Orthorhombic NbWSi from first principles

NbWSi was modelled from HfWSi (Fmmm; itself made from Ta2Si by substitution) by replacing Hf by Nb.

How was it computed?
r2SCAN: meta-GGA DFT, gave the structure
HSE06: hybrid DFT, relaxed for itself

Computing times, on virtual CPUs of a shared AMD EPYC server
Method | k-points | One run
r2SCAN | 10×10×10 | 87 s on 1 CPU
r2SCAN+SOC | 10×10×10 | 1.9 min on 2 CPUs
HSE06 | 8×8×8 | 59 s on 6 CPUs
PBEsol+DMFT (w2dynamics) | 8×8×8 | not given
One run is the wall time to compute the 6-atom cell from scratch, at fixed geometry with those k-points, plus any analysis of its bands, orbitals and charges, which differs between methods. DMFT's k-points and times are for primitive cells, which can have fewer atoms, and one run covers its bands and all the iterations of its loop.

The plasma energy is the unscreened one, from the bands' slopes on the Fermi surface, which was sampled on a fine grid of its own, and not on the k-mesh. It is not the plasmon's energy, which is shifted by transitions between bands. Among metals that have been measured, Drude fits to optical data mostly come within 10% of such values for simple and noble metals. They are up to about 40% lower for transition metals and their compounds, and lower still for strongly correlated ones. The mean over directions is a root mean square. Spin-orbit coupling can matter with W: in tests on metals with 5d elements, it lowered the plasma energy by 5% typically and 17% at most. The resistivity is only the part that phonons cause in a perfect, ordered crystal, by the Boltzmann equation with harmonic phonons and no thermal expansion. In tests, half of 74 compounds measured 1.1 to 2 times r2SCAN's value, or 1.2 to 2.1 times PBEsol's, in part from their defects. A quarter measured more, carbides often several times as much, and a few about a third less than was computed. Spin-orbit coupling is left out, and can matter with W: in tests with Ta, W, Re, Ir and Pt, leaving it out put the resistivity 4 to 36% low. With a mean free path under about 3 nm a real metal's resistivity begins to saturate. That is left out, and may be why PBEsol puts titanium's and vanadium's about 25% high. Vanadium's is 60% high in r2SCAN, which makes its coupling too strong. The mean over directions is the inverse of the mean conductivity, and is near a polycrystal's value. HSE06 tends to make a metal's bands too wide and its moments too large, so a GGA is often nearer to measurement.

What does the calculation predict?
Formation energy (eV/atom): r2SCAN gives −0.383, HSE06 gives −0.408
Volume per atom (Å³): r2SCAN gives 15.26, HSE06 gives 15.15
Resistivity from phonons at 300 K (mean over directions), in μΩ cm: r2SCAN gives 48.4
Drude plasma energy (mean over directions), in eV: r2SCAN gives 4.24

It has no band gap in r2SCAN, and the states at the Fermi level are mainly Nb d and W d. It has none in HSE06 either. Dynamical mean-field theory (PBEsol+DMFT in w2dynamics; U = 3 eV and J = 0.48 eV on Nb d) describes the paramagnet at 600 K. Such results depend on U and J. The paramagnet is a Fermi liquid. It has a mass enhancement of 1.0 and no large unscreened d moment.

What is known of its stability?
At 0 K, r2SCAN finds no imaginary vibration in a supercell of 162 atoms.

Where are the atoms?
The crystal is orthorhombic (Fmmm). Its primitive cell in fractional coordinates:
a, b, c = 6.041, 4.987, 4.921 Å; α, β, γ = 75.13°, 52.93°, 51.95°
Si 0.25 0.25 0.25
Si 0.75 0.75 0.75
Nb 0.3376 0.6624 0.3376
Nb 0.6624 0.3376 0.6624
W 0.1601 0.1601 0.8399
W 0.8399 0.8399 0.1601